Relaxed structures: In3GaAs4

One point defect at a time was put into In3GaAs4: Ga vacancy (site 1 of 2); H interstitial; F interstitial. The perfect cell has 48 atoms. Its lattice was held, and the atoms relaxed.

A neutral Ga vacancy (site 1 of 2) in In3GaAs4 (R3m), 48-atom cell, relaxed in r2SCAN:
47
Lattice="6.3666 -3.6758 0 6.3666 3.6758 0 -2.1222 1.2253 27.7673" pbc="T T T"
As 4.25 0.003 0.17
As 8.484 0.003 0.17
As 6.367 3.669 0.17
In 6.367 -1.219 1.156
In 4.25 2.447 1.158
In 8.483 2.447 1.156
As 2.139 -1.216 3.79
As 6.367 -1.245 3.79
As 4.227 2.461 3.791
Ga 4.245 -2.45 4.414
Ga 2.122 1.225 4.414
As 6.366 1.226 6.286
As 4.244 -2.45 6.869
As 2.122 1.226 6.869
In 4.372 0.074 7.64
In 8.36 0.074 7.64
In 6.366 3.528 7.64
As 4.261 0.01 10.311
As 8.472 0.01 10.311
As 6.366 3.656 10.311
In 2.127 -1.222 11.254
In 6.367 -1.231 11.254
In 4.239 2.453 11.255
As 2.128 -1.222 13.928
As 6.366 -1.232 13.928
As 4.238 2.454 13.928
Ga 4.244 -2.45 14.684
Ga 2.122 1.225 14.684
Ga 6.367 1.225 14.67
As 6.367 1.225 17.144
As 4.245 -2.451 17.154
As 2.122 1.225 17.154
In 4.246 0.001 18.09
In 8.488 0.001 18.09
In 6.367 3.674 18.09
As 4.245 0.001 20.742
As 8.489 0 20.742
As 6.366 3.675 20.742
In 2.123 -1.225 21.688
In 6.367 -1.226 21.688
In 4.244 2.451 21.692
As 2.123 -1.225 24.337
As 6.367 -1.226 24.337
As 4.244 2.451 24.342
In 4.245 -2.448 25.293
In 2.12 1.224 25.293
In 6.369 1.224 25.292

A neutral Ga vacancy (site 1 of 2) in In3GaAs4 (R3m), 48-atom cell, relaxed in PBEsol:
47
Lattice="6.3469 -3.6644 0 6.3469 3.6644 0 -2.1156 1.2215 27.675" pbc="T T T"
As 0 0.005 0.214
As 4.227 -0.002 0.214
As 8.467 -0.003 0.214
In 6.347 -1.202 1.208
In 4.248 2.433 1.21
In 8.446 2.433 1.208
As 6.347 -1.185 3.847
As 4.262 2.425 3.848
As 8.431 2.425 3.847
Ga 4.231 -2.442 4.408
Ga 2.115 1.221 4.408
As 6.345 1.222 5.986
As 4.23 -2.443 6.859
As 2.115 1.222 6.859
In 4.415 0.107 7.57
In 8.277 0.107 7.57
In 6.346 3.452 7.57
As 4.254 0.014 10.234
As 8.44 0.013 10.234
As 6.347 3.638 10.234
In 2.122 -1.218 11.191
In 6.347 -1.229 11.191
In 4.225 2.447 11.192
As 2.124 -1.217 13.86
As 6.347 -1.231 13.86
As 4.223 2.448 13.861
Ga 4.231 -2.442 14.608
Ga 2.115 1.221 14.608
Ga 6.347 1.221 14.587
As 4.232 -2.443 17.085
As 2.116 1.221 17.085
As 6.348 1.221 17.069
In 4.234 0.002 18.026
In 8.462 0.001 18.026
In 6.347 3.661 18.026
As 4.233 0.002 20.678
As 8.463 -0.001 20.678
As 6.346 3.662 20.678
In 2.117 -1.221 21.632
In 6.347 -1.222 21.632
In 4.231 2.443 21.642
As 2.116 -1.221 24.278
As 6.347 -1.222 24.278
As 4.231 2.443 24.29
In 6.351 1.219 25.25
In 4.231 -2.438 25.251
In 2.112 1.219 25.251

A neutral H interstitial in In3GaAs4 (R3m), 48-atom cell, spin-polarized, relaxed in r2SCAN:
49
Lattice="6.3666 -3.6758 0 6.3666 3.6758 0 -2.1222 1.2253 27.7673" pbc="T T T"
As 0.055 0.032 0.011
As 4.256 0.006 0.091
As 8.5 0.007 0.09
In 4.309 2.488 0.91
In 2.125 -1.217 1.008
In 6.375 -1.227 1.008
As 4.65 2.684 3.527
As 6.276 -1.212 3.663
As 8.455 2.365 3.664
H 3.254 1.879 3.94
Ga 4.228 -2.374 4.445
Ga 6.425 1.173 4.445
Ga 1.774 1.025 4.495
As 2.024 1.168 6.91
As 6.282 1.192 6.883
As 10.54 1.169 6.882
In 4.165 -0.059 7.799
In 8.398 -0.04 7.799
In 6.281 3.626 7.853
As 4.188 -0.03 10.427
As 8.435 -0.033 10.427
As 6.304 3.64 10.47
In 6.312 -1.249 11.366
In 4.18 2.413 11.377
In 8.44 2.415 11.367
As 6.326 -1.247 14.007
As 4.2 2.425 14.015
As 8.449 2.426 14.008
Ga 2.081 1.201 14.724
Ga 6.327 1.202 14.723
Ga 10.572 1.203 14.721
As 2.09 1.207 17.178
As 6.336 1.208 17.177
As 10.583 1.209 17.174
In 4.214 -0.016 18.087
In 8.463 -0.015 18.083
In 6.336 3.658 18.09
As 4.231 -0.009 20.724
As 8.486 -0.002 20.719
As 6.352 3.669 20.726
In 6.366 -1.225 21.626
In 4.234 2.439 21.645
In 8.474 2.447 21.644
As 2.123 -1.22 24.284
As 6.393 -1.21 24.261
As 4.249 2.448 24.284
In 4.271 -2.435 25.148
In 2.127 1.227 25.211
In 6.371 1.228 25.211

A neutral H interstitial in In3GaAs4 (R3m), 48-atom cell, spin-polarized, relaxed in PBEsol:
49
Lattice="6.3469 -3.6644 0 6.3469 3.6644 0 -2.1156 1.2215 27.675" pbc="T T T"
As 0.045 0.027 0
As 4.239 0.006 0.087
As 8.471 0.004 0.086
In 4.29 2.477 0.912
In 2.111 -1.212 0.99
In 6.353 -1.23 0.989
As 4.641 2.68 3.525
As 6.261 -1.213 3.635
As 8.427 2.364 3.637
H 3.266 1.881 3.959
Ga 4.221 -2.355 4.437
Ga 6.421 1.166 4.436
Ga 1.734 1 4.487
As 2.024 1.17 6.89
As 6.265 1.193 6.867
As 10.513 1.166 6.868
In 4.156 -0.059 7.781
In 8.373 -0.034 7.781
In 6.269 3.619 7.836
As 4.178 -0.027 10.398
As 8.413 -0.031 10.398
As 6.289 3.632 10.444
In 6.296 -1.242 11.335
In 4.171 2.408 11.345
In 8.418 2.41 11.336
As 6.308 -1.241 13.966
As 4.188 2.418 13.973
As 8.425 2.419 13.967
Ga 2.075 1.198 14.668
Ga 6.31 1.2 14.668
Ga 10.541 1.2 14.665
As 2.083 1.203 17.12
As 6.317 1.205 17.119
As 10.551 1.205 17.115
In 4.201 -0.017 18.024
In 8.437 -0.015 18.021
In 6.316 3.646 18.029
As 8.458 -0.003 20.647
As 4.215 -0.012 20.652
As 6.328 3.656 20.655
In 6.343 -1.223 21.55
In 4.217 2.428 21.568
In 8.444 2.438 21.568
As 2.111 -1.216 24.198
As 6.369 -1.208 24.176
As 4.233 2.436 24.198
In 4.252 -2.432 25.053
In 2.116 1.223 25.123
In 6.349 1.221 25.123

A neutral F interstitial in In3GaAs4 (R3m), 48-atom cell, relaxed in r2SCAN:
49
Lattice="6.3666 -3.6758 0 6.3666 3.6758 0 -2.1222 1.2253 27.7673" pbc="T T T"
As 0.113 -0.065 0.087
As 8.462 -0.065 0.086
As 4.287 0.056 0.086
In 2.265 -1.308 1.066
In 6.311 -1.307 1.066
In 4.288 2.539 1.066
F 4.287 -2.475 2.068
As 2.084 -1.203 3.722
As 6.49 -1.203 3.722
As 4.287 2.333 3.722
Ga 4.287 -2.475 4.108
Ga 2.165 1.201 4.458
Ga 6.409 1.201 4.458
As 4.287 -2.475 6.731
As 2.165 1.201 6.917
As 6.409 1.201 6.917
In 4.287 -0.077 7.767
In -0.003 0.001 7.768
In 8.577 0.002 7.767
As 0.038 -0.022 10.417
As 4.287 -0.03 10.417
As 8.536 -0.022 10.417
In 2.164 -1.249 11.339
In 6.411 -1.249 11.338
In 4.287 2.424 11.338
As 2.164 -1.249 13.994
As 6.411 -1.249 13.993
As 4.288 2.424 13.993
Ga 4.288 -2.476 14.722
Ga 2.166 1.201 14.726
Ga 6.41 1.2 14.726
As 4.29 -2.477 17.177
As 2.166 1.202 17.18
As 6.409 1.199 17.18
In 0.046 -0.026 18.1
In 4.286 -0.027 18.1
In 8.533 -0.023 18.1
As 0.048 -0.028 20.733
As 4.284 -0.028 20.733
As 8.533 -0.021 20.733
In 2.166 -1.251 21.683
In 6.411 -1.251 21.658
In 4.289 2.425 21.658
As 2.166 -1.251 24.314
As 6.41 -1.251 24.282
As 4.288 2.425 24.282
In 4.298 -2.482 25.244
In 2.166 1.211 25.243
In 6.401 1.194 25.243

A neutral F interstitial in In3GaAs4 (R3m), 48-atom cell, relaxed in PBEsol:
49
Lattice="6.3469 -3.6644 0 6.3469 3.6644 0 -2.1156 1.2215 27.675" pbc="T T T"
As 0.109 -0.063 0.09
As 8.438 -0.063 0.089
As 4.274 0.053 0.089
In 2.249 -1.299 1.06
In 6.299 -1.298 1.06
In 4.274 2.523 1.06
F 4.273 -2.467 2.057
As 2.08 -1.201 3.711
As 6.467 -1.201 3.711
As 4.273 2.328 3.711
Ga 4.274 -2.468 4.101
Ga 2.158 1.197 4.439
Ga 6.389 1.197 4.439
As 4.274 -2.468 6.702
As 2.158 1.197 6.897
As 6.389 1.197 6.897
In 4.274 -0.079 7.745
In -0.004 0.002 7.745
In 8.552 0.002 7.745
As 0.039 -0.022 10.384
As 4.274 -0.031 10.384
As 8.511 -0.022 10.384
In 2.157 -1.245 11.306
In 6.392 -1.245 11.305
In 4.275 2.415 11.305
As 2.157 -1.246 13.95
As 6.392 -1.245 13.948
As 4.275 2.416 13.948
Ga 4.275 -2.468 14.661
Ga 2.159 1.197 14.666
Ga 6.39 1.196 14.666
As 4.277 -2.469 17.118
As 2.16 1.198 17.122
As 6.389 1.195 17.122
In 0.046 -0.026 18.039
In 4.273 -0.028 18.039
In 8.507 -0.023 18.039
As 0.048 -0.028 20.665
As 4.271 -0.028 20.665
As 8.506 -0.02 20.665
In 2.159 -1.247 21.612
In 6.391 -1.247 21.586
In 4.275 2.417 21.586
As 2.159 -1.246 24.236
As 6.39 -1.246 24.203
As 4.274 2.418 24.203
In 4.284 -2.473 25.161
In 2.159 1.207 25.161
In 6.381 1.191 25.161
